Relaxed structures: Zr2Nb6C3N5

Biaxial strain was applied to Zr2Nb6C3N5 in the (0001) plane. Positive strain is tensile. The atoms and the rest of the lattice relaxed, so that the only stress is the imposed one.

Zr2Nb6C3N5 (P3m1), relaxed in PBE (Quantum ESPRESSO):
{"group": "P3m1", "cell": {"a": 3.072, "c": 22.937}, "sites": [["C", "1c", "2/3", "1/3", 0.0639], ["C", "1c", "2/3", "1/3", 0.3122], ["C", "1c", "2/3", "1/3", 0.8129], ["N", "1b", "1/3", "2/3", 0.1879], ["N", "1b", "1/3", "2/3", 0.4375], ["N", "1b", "1/3", "2/3", 0.6831], ["N", "1b", "1/3", "2/3", 0.9417], ["N", "1c", "2/3", "1/3", 0.561], ["Nb", "1a", 0, 0, 0.002], ["Nb", "1a", 0, 0, 0.1254], ["Nb", "1a", 0, 0, 0.2502], ["Nb", "1a", 0, 0, 0.3737], ["Nb", "1a", 0, 0, 0.4987], ["Nb", "1a", 0, 0, 0.6237], ["Zr", "1a", 0, 0, 0.7501], ["Zr", "1a", 0, 0, 0.8759]]}

Zr2Nb6C3N5 (P3m1), -3% biaxial strain in the (0001) plane, relaxed in PBE (Quantum ESPRESSO):
{"group": "P3m1", "cell": {"a": 2.98, "c": 23.328}, "sites": [["C", "1c", "2/3", "1/3", 0.0641], ["C", "1c", "2/3", "1/3", 0.3123], ["C", "1c", "2/3", "1/3", 0.813], ["N", "1b", "1/3", "2/3", 0.1882], ["N", "1b", "1/3", "2/3", 0.4376], ["N", "1b", "1/3", "2/3", 0.6829], ["N", "1b", "1/3", "2/3", 0.9416], ["N", "1c", "2/3", "1/3", 0.5607], ["Nb", "1a", 0, 0, 0.0021], ["Nb", "1a", 0, 0, 0.1255], ["Nb", "1a", 0, 0, 0.2501], ["Nb", "1a", 0, 0, 0.3737], ["Nb", "1a", 0, 0, 0.4986], ["Nb", "1a", 0, 0, 0.6235], ["Zr", "1a", 0, 0, 0.75], ["Zr", "1a", 0, 0, 0.876]]}

Zr2Nb6C3N5 (P3m1), -1.5% biaxial strain in the (0001) plane, relaxed in PBE (Quantum ESPRESSO):
{"group": "P3m1", "cell": {"a": 3.026, "c": 23.13}, "sites": [["C", "1c", "2/3", "1/3", 0.0638], ["C", "1c", "2/3", "1/3", 0.3122], ["C", "1c", "2/3", "1/3", 0.8131], ["N", "1b", "1/3", "2/3", 0.188], ["N", "1b", "1/3", "2/3", 0.4376], ["N", "1b", "1/3", "2/3", 0.6833], ["N", "1b", "1/3", "2/3", 0.9414], ["N", "1c", "2/3", "1/3", 0.561], ["Nb", "1a", 0, 0, 0.0019], ["Nb", "1a", 0, 0, 0.1253], ["Nb", "1a", 0, 0, 0.2501], ["Nb", "1a", 0, 0, 0.3737], ["Nb", "1a", 0, 0, 0.4987], ["Nb", "1a", 0, 0, 0.6238], ["Zr", "1a", 0, 0, 0.7503], ["Zr", "1a", 0, 0, 0.8759]]}

Zr2Nb6C3N5 (P3m1), +1.5% biaxial strain in the (0001) plane, relaxed in PBE (Quantum ESPRESSO):
{"group": "P3m1", "cell": {"a": 3.118, "c": 22.688}, "sites": [["C", "1c", "2/3", "1/3", 0.0643], ["C", "1c", "2/3", "1/3", 0.3121], ["C", "1c", "2/3", "1/3", 0.8127], ["N", "1b", "1/3", "2/3", 0.1881], ["N", "1b", "1/3", "2/3", 0.4371], ["N", "1b", "1/3", "2/3", 0.6826], ["N", "1b", "1/3", "2/3", 0.9423], ["N", "1c", "2/3", "1/3", 0.5609], ["Nb", "1a", 0, 0, 0.0025], ["Nb", "1a", 0, 0, 0.1258], ["Nb", "1a", 0, 0, 0.2504], ["Nb", "1a", 0, 0, 0.3737], ["Nb", "1a", 0, 0, 0.4985], ["Nb", "1a", 0, 0, 0.6231], ["Zr", "1a", 0, 0, 0.7497], ["Zr", "1a", 0, 0, 0.8761]]}

Zr2Nb6C3N5 (P3m1), +3% biaxial strain in the (0001) plane, relaxed in PBE (Quantum ESPRESSO):
{"group": "P3m1", "cell": {"a": 3.165, "c": 22.403}, "sites": [["C", "1c", "2/3", "1/3", 0.065], ["C", "1c", "2/3", "1/3", 0.3117], ["C", "1c", "2/3", "1/3", 0.8127], ["N", "1b", "1/3", "2/3", 0.1882], ["N", "1b", "1/3", "2/3", 0.4368], ["N", "1b", "1/3", "2/3", 0.6821], ["N", "1b", "1/3", "2/3", 0.9434], ["N", "1c", "2/3", "1/3", 0.5607], ["Nb", "1a", 0, 0, 0.0034], ["Nb", "1a", 0, 0, 0.1262], ["Nb", "1a", 0, 0, 0.2504], ["Nb", "1a", 0, 0, 0.3733], ["Nb", "1a", 0, 0, 0.4979], ["Nb", "1a", 0, 0, 0.6225], ["Zr", "1a", 0, 0, 0.7493], ["Zr", "1a", 0, 0, 0.8765]]}

Zr2Nb6C3N5 (P3m1), +3% biaxial strain in the (0001) plane, other dimensions held, relaxed in PBE (Quantum ESPRESSO):
{"group": "P3m1", "cell": {"a": 3.165, "c": 22.937}, "sites": [["C", "1c", "2/3", "1/3", 0.0646], ["C", "1c", "2/3", "1/3", 0.3119], ["C", "1c", "2/3", "1/3", 0.8128], ["N", "1b", "1/3", "2/3", 0.1882], ["N", "1b", "1/3", "2/3", 0.4372], ["N", "1b", "1/3", "2/3", 0.6823], ["N", "1b", "1/3", "2/3", 0.9427], ["N", "1c", "2/3", "1/3", 0.5608], ["Nb", "1a", 0, 0, 0.0029], ["Nb", "1a", 0, 0, 0.1258], ["Nb", "1a", 0, 0, 0.2504], ["Nb", "1a", 0, 0, 0.3733], ["Nb", "1a", 0, 0, 0.4982], ["Nb", "1a", 0, 0, 0.623], ["Zr", "1a", 0, 0, 0.7498], ["Zr", "1a", 0, 0, 0.8762]]}
